Relaxed structures: In5Ga2AlSb8

One point defect at a time was put into In5Ga2AlSb8: Ga-on-Sb antisite (next to 2 Ga and 2 In); In-on-Sb antisite (next to 2 Ga and 2 In); Li interstitial. The perfect cell has 32 atoms. Its lattice was held, and the atoms relaxed.

In5Ga2AlSb8 (Amm2), relaxed in PBE:
{"group": "Amm2", "cell": {"a": 4.58, "b": 18.315, "c": 12.965}, "sites": [["Al", "2b", 0.5, 0, 0.6149], ["Ga", "4d", 0, 0.1238, 0.3798], ["In", "2b", 0.5, 0, 0.136], ["In", "4d", 0, 0.1227, 0.8702], ["In", "4e", 0.5, 0.2495, 0.1251], ["Sb", "2a", 0, 0, 0.0059], ["Sb", "2a", 0, 0, 0.4978], ["Sb", "4d", 0, 0.2476, 0.4939], ["Sb", "4e", 0.5, 0.1177, 0.7396], ["Sb", "4e", 0.5, 0.1269, 0.264]]}

A neutral Ga-on-Sb antisite (next to 2 Ga and 2 In) in In5Ga2AlSb8 (Amm2), 32-atom cell, relaxed in r2SCAN:
32
Lattice="-9.0518 0 0 4.5259 -9.044 6.4065 -4.5259 9.044 6.4065" pbc="T T T"
In -9.052 2.241 1.642
In -4.526 2.241 1.642
In -4.519 -2.233 1.66
In -0.006 -2.233 1.66
Sb -2.263 -2.169 3.349
Sb -6.789 -2.141 3.331
Sb -6.789 2.14 3.34
Sb -2.263 2.14 3.335
In -2.263 -4.719 4.695
In 2.263 -4.555 4.814
In -11.315 4.546 4.817
In -6.789 4.549 4.811
Al -6.789 -0.008 4.941
Al -2.263 -0.014 4.935
Sb -4.52 0.008 6.447
Sb -0.006 0.008 6.447
Sb -4.49 -4.455 6.464
Sb -0.036 -4.455 6.464
Sb -9.049 4.435 6.528
Sb -4.529 4.435 6.528
Ga -4.528 -2.232 7.948
Ga 0.003 -2.232 7.948
Ga -8.929 2.187 8.053
Ga -4.649 2.187 8.053
Sb -2.263 -2.275 9.438
Sb -6.789 -2.245 9.44
Ga -6.789 2.334 9.372
Sb -2.263 2.307 9.397
In -6.789 0.154 10.989
In -2.263 0.037 11.08
Sb -9.027 0.009 12.72
Sb -4.55 0.009 12.72

A neutral Ga-on-Sb antisite (next to 2 Ga and 2 In) in In5Ga2AlSb8 (Amm2), 32-atom cell, relaxed in PBE:
32
Lattice="-9.1599 0 0 4.58 -9.1575 6.4826 -4.58 9.1575 6.4826" pbc="T T T"
In -4.573 -2.259 1.684
In -0.007 -2.259 1.684
In -9.159 2.262 1.663
In -4.581 2.262 1.663
Sb -6.87 -2.168 3.376
Sb -2.29 -2.193 3.396
Sb -6.87 2.166 3.384
Sb -2.29 2.159 3.377
In -2.29 -4.765 4.753
In 2.29 -4.611 4.877
In -11.45 4.6 4.867
In -6.87 4.608 4.869
Al -6.87 -0.007 4.993
Al -2.29 -0.012 4.991
Sb -4.543 -4.519 6.544
Sb -0.037 -4.519 6.544
Sb -4.575 0.009 6.512
Sb -0.005 0.009 6.512
Sb -9.16 4.496 6.603
Sb -4.58 4.496 6.603
Ga -4.581 -2.256 8.04
Ga 0.001 -2.256 8.04
Ga -9.044 2.223 8.141
Ga -4.696 2.223 8.141
Sb -2.29 2.337 9.513
Ga -6.87 2.354 9.489
Sb -6.87 -2.281 9.552
Sb -2.29 -2.3 9.551
In -6.87 0.149 11.118
In -2.29 0.04 11.217
Sb -9.134 0.004 12.873
Sb -4.606 0.004 12.873

A neutral In-on-Sb antisite (next to 2 Ga and 2 In) in In5Ga2AlSb8 (Amm2), 32-atom cell, relaxed in r2SCAN:
32
Lattice="-9.0518 0 0 4.5259 -9.044 6.4065 -4.5259 9.044 6.4065" pbc="T T T"
In -4.518 -2.257 1.667
In -0.008 -2.257 1.667
In -9.06 2.245 1.663
In -4.518 2.245 1.663
Sb -2.263 -2.202 3.338
Sb -6.789 -2.141 3.322
Sb -6.789 2.14 3.334
Sb -2.263 2.139 3.341
In -2.263 -4.648 4.837
In 2.263 -4.538 4.815
In -6.789 4.545 4.804
In -11.315 4.568 4.773
Al -6.789 -0.007 4.925
Al -2.263 -0.039 4.889
Sb -4.503 -0.013 6.403
Sb -0.023 -0.013 6.403
Sb -4.528 -4.442 6.508
Sb 0.002 -4.442 6.508
Sb -9.067 4.448 6.485
Sb -4.51 4.448 6.485
Ga -9.037 2.187 7.945
Ga -4.541 2.187 7.945
Ga -4.53 -2.207 7.96
Ga 0.004 -2.207 7.96
Sb -2.263 -2.277 9.434
Sb -6.789 -2.207 9.437
In -6.789 2.338 9.373
Sb -2.263 2.308 9.405
In -2.263 0.027 11.068
In -6.789 0.068 11.131
Sb -4.509 0.002 12.76
Sb -0.017 0.002 12.76

A neutral In-on-Sb antisite (next to 2 Ga and 2 In) in In5Ga2AlSb8 (Amm2), 32-atom cell, relaxed in PBE:
32
Lattice="-9.1599 0 0 4.58 -9.1575 6.4826 -4.58 9.1575 6.4826" pbc="T T T"
In -4.573 -2.283 1.689
In -0.007 -2.283 1.689
In -9.168 2.274 1.689
In -4.571 2.274 1.689
Sb -6.87 -2.166 3.364
Sb -2.29 -2.229 3.38
Sb -6.87 2.167 3.377
Sb -2.29 2.164 3.385
In -11.45 4.625 4.832
In -2.29 -4.704 4.898
In 2.29 -4.593 4.876
Al -2.29 -0.041 4.939
In -6.87 4.605 4.863
Al -6.87 -0.007 4.976
Sb -4.556 -0.015 6.463
Sb -0.024 -0.015 6.463
Sb -4.582 -4.5 6.587
Sb 0.002 -4.5 6.587
Sb -9.175 4.508 6.565
Sb -4.565 4.508 6.565
Ga -9.151 2.209 8.032
Ga -4.589 2.209 8.032
Ga -4.583 -2.231 8.051
Ga 0.003 -2.231 8.051
Sb -2.29 -2.304 9.547
Sb -6.87 -2.234 9.546
Sb -2.29 2.339 9.518
In -6.87 2.364 9.482
In -2.29 0.029 11.197
In -6.87 0.048 11.28
Sb -4.557 0.006 12.917
Sb -0.023 0.006 12.917

A neutral Li interstitial in In5Ga2AlSb8 (Amm2), 32-atom cell, relaxed in r2SCAN:
33
Lattice="-9.0518 0 0 4.5259 -9.044 6.4065 -4.5259 9.044 6.4065" pbc="T T T"
In 0 -2.226 1.642
In -4.526 -2.285 1.698
In -9.052 2.228 1.663
In -4.526 2.209 1.679
Sb -6.803 -2.109 3.329
Sb -2.249 -2.109 3.329
Sb -6.793 2.136 3.333
Sb -2.258 2.136 3.333
In -6.76 -4.495 4.804
In -2.292 -4.495 4.804
In -6.776 4.534 4.804
In -2.275 4.534 4.804
Al -6.779 0.014 4.943
Al -2.273 0.014 4.943
Sb -4.526 0.006 6.447
Sb 0 -0.012 6.416
Sb -4.526 -4.464 6.503
Sb 0 -4.456 6.5
Sb -9.052 4.467 6.462
Sb -4.526 4.469 6.491
Ga -9.052 2.224 7.909
Ga -4.526 -2.221 7.953
Ga 0 -2.196 7.982
Ga -4.526 2.238 7.954
Sb -6.781 -2.31 9.417
Sb -2.271 -2.31 9.417
Sb -6.808 2.306 9.413
Sb -2.244 2.306 9.413
In -6.813 -0.026 11.056
In -2.239 -0.026 11.056
Li -4.526 2.3 11.161
Sb -9.052 0.01 12.741
Sb -4.526 -0.05 12.746

A neutral Li interstitial in In5Ga2AlSb8 (Amm2), 32-atom cell, relaxed in PBE:
33
Lattice="-9.1599 0 0 4.58 -9.1575 6.4826 -4.58 9.1575 6.4826" pbc="T T T"
In -4.58 -2.308 1.731
In 0 -2.248 1.66
In -4.58 2.234 1.701
In -9.16 2.252 1.684
Sb -6.889 -2.135 3.374
Sb -2.271 -2.135 3.374
Sb -6.876 2.159 3.374
Sb -2.284 2.159 3.374
In -6.845 -4.553 4.863
In -2.315 -4.553 4.863
In -6.856 4.588 4.86
In -2.304 4.588 4.86
Al -6.859 0.014 4.995
Al -2.301 0.014 4.995
Sb -4.58 0.004 6.509
Sb 0 -0.011 6.48
Sb -9.16 4.536 6.539
Sb -4.58 -4.528 6.577
Sb 0 -4.517 6.581
Sb -4.58 4.531 6.566
Ga -4.58 -2.251 8.038
Ga -9.16 2.256 7.991
Ga -4.58 2.265 8.037
Ga 0 -2.22 8.078
Sb -6.859 -2.338 9.532
Sb -2.301 -2.338 9.532
Sb -6.884 2.333 9.53
Sb -2.276 2.333 9.53
In -6.89 -0.026 11.191
In -2.27 -0.026 11.191
Li -4.58 2.328 11.306
Sb -9.16 0.012 12.891
Sb -4.58 -0.049 12.902
